Trigonal Mn5Pd from first principles

This crystal was modelled from Co5Pd (P-3m1; itself made from Co by substitution) by replacing Co by Mn.

Method
PBEsol: plane-wave DFT, gave the structure
MACE-MPA-0: machine-learned potential, relaxed for itself

Computing times, on virtual CPUs of a shared Intel Xeon (Granite Rapids) server
Method | k-points | One run
PBEsol | 15×15×2 | 98 s on 1 CPU
r2SCAN | 15×15×2 | 4.3 min on 2 CPUs
MACE-MPA-0 | n/a | under 1 s on 1 CPU
One run is the wall time to compute the 12-atom cell from scratch, at fixed geometry with those k-points, plus any analysis of its bands, orbitals and charges, which differs between methods.

The density of states is a broadened average over interpolated bands, and can be 20% or more from the value at the Fermi level itself. The properties listed below are for a state with no moment on Mn. The formation energy's elemental references include antiferromagnetic fcc Mn.

Structure
The crystal is trigonal (P-3m1). Its primitive cell in extended XYZ format, in Å:
12
Lattice="2.1799 0 -1.2586 -2.1799 0 -1.2586 0 24.2384 0" pbc="T T T"
Mn -0.727 23.287 -1.259
Mn 0.727 0.951 -1.259
Mn -0.727 2.95 -1.259
Mn 0.727 4.844 -1.259
Mn -0.727 6.866 -1.259
Mn 0.727 8.716 -1.259
Mn -0.727 15.522 -1.259
Mn 0.727 17.372 -1.259
Mn -0.727 19.395 -1.259
Mn 0.727 21.288 -1.259
Pd -0.727 10.891 -1.259
Pd 0.727 13.348 -1.259

Stability
At 0 K, MACE-MPA-0 finds no imaginary vibration at the zone centre. In PBEsol it is unstable against its elements.

Properties
Property | Method and value
Formation energy (eV/atom) | PBEsol gives 0.041, MACE-MPA-0 gives 0.026
Volume per atom (Å³) | PBEsol gives 11.08, MACE-MPA-0 gives 12.21
Bulk modulus (GPa) | MACE-MPA-0 gives 109
Density of states within 0.4 eV of E_F (states/eV per atom) | PBEsol gives 1.35

It has no band gap in PBEsol, and the states at the Fermi level are mainly Mn d.